Relaxed structures: CuGaI4

In CuGaI4, one Ga atom in 5 was replaced by Sn or Pb. All runs used one cell of 30 atoms, in which the atoms and the lattice relaxed.

CuGaI4 (I-4), relaxed in PBE (GPAW):
{"group": "I-4", "cell": {"a": 6.623, "c": 11.412}, "sites": [["Cu", "2b", 0, 0, 0.5], ["Ga", "2c", 0, 0.5, 0.25], ["I", "8g", 0.2206, 0.7428, 0.3784]]}

Sn substituting for Ga in CuGaI4 (I-4), 1 in 5, spin-polarized, relaxed in PBE (GPAW):
{"group": "I-4", "cell": {"a": 14.917, "c": 11.586}, "sites": [["Cu", "2d", 0, 0.5, 0.75], ["Cu", "8g", 0.0951, 0.2095, 0.2588], ["Ga", "8g", 0.1004, 0.697, 0.5039], ["I", "8g", 0.0448, 0.845, 0.1452], ["I", "8g", 0.0451, 0.345, 0.3887], ["I", "8g", 0.059, 0.3595, 0.866], ["I", "8g", 0.0681, 0.8412, 0.6267], ["I", "8g", 0.2324, 0.2628, 0.1306], ["Sn", "2a", 0, 0, 0]]}
